Crystal record: Ga4AlN4Sb (R3m)

Ga4AlN4Sb was modelled from Ga4AlN4P (R3m; itself made from GaN by substitution) by replacing P by Sb.

Structure relaxed by r2SCAN in our DFT code. Relaxed separately: the hybrid HSE06 (our DFT code), PBEsol (our DFT code) and the machine-learned potential PET-OMAD-S.

Computing times, on virtual CPUs of a shared Intel Xeon server
Method | k-points | One run
r2SCAN (our DFT code) | 10×10×10 | 3 min on 2 CPUs
PBEsol (our DFT code) | 10×10×10 | 3.1 min on 1 CPU
MS-B86bl (VASP) | 10×10×10 | not given
TPSS (VASP) | 10×10×10 | not given
HSE12s (our DFT code) | 10×10×10 | 2 min on 16 CPUs
HSE06 (our DFT code) | 10×10×10 | 2.1 min on 16 CPUs
PET-OMAD-S | n/a | under 1 s on 1 CPU
One run is the wall time to compute the 10-atom cell from scratch, at fixed geometry with those k-points, plus any analysis of its bands, orbitals and charges, which differs between methods.

An atom moved by 1.0 Å as the cell relaxed, so its bonds may not be those that it was built with. The cell's proportions changed by 24% as it relaxed. A machine-learned potential finds that this structure, once disturbed, distorts and gains at least 7 meV per atom. HSE06 tends to make a metal's bands too wide and its moments too large, so a GGA is often nearer to measurement. The density of states is a broadened average over interpolated bands, and can be 20% or more from the value at the Fermi level itself.

The crystal is trigonal (R3m). Its primitive cell in extended XYZ format, in Å:
10
Lattice="1.5761 2.7299 0 -1.5761 2.7299 0 0 -1.8199 16.6568" pbc="T T T"
N 0 0 11.442
N 0 3.64 8.817
N 0 1.82 6.213
N 0 0 3.616
Al 0 1.82 12.039
Sb 0 1.82 14.784
Ga 0 0 1.618
Ga 0 0 9.473
Ga 0 3.64 6.862
Ga 0 1.82 4.256

At 0 K, r2SCAN finds no imaginary vibration at the zone centre, though PET-OMAD-S finds it unstable against strain.

Formation energy (eV/atom): r2SCAN gives −0.541, HSE06 gives −0.465, PBEsol gives −0.491, PET-OMAD-S gives −0.515
Volume per atom (Å³): r2SCAN gives 14.33, HSE06 gives 14.18, PBEsol gives 14.05, PET-OMAD-S gives 13.98
Density of states at E_F (states/eV per atom): r2SCAN gives 0.11, HSE06 gives 0.09, PBEsol gives 0.11
Highest phonon at Γ (cm⁻¹): r2SCAN gives 725, PBEsol gives 697, PET-OMAD-S gives 668

It has no band gap in r2SCAN. It has none in HSE12s or HSE06 either.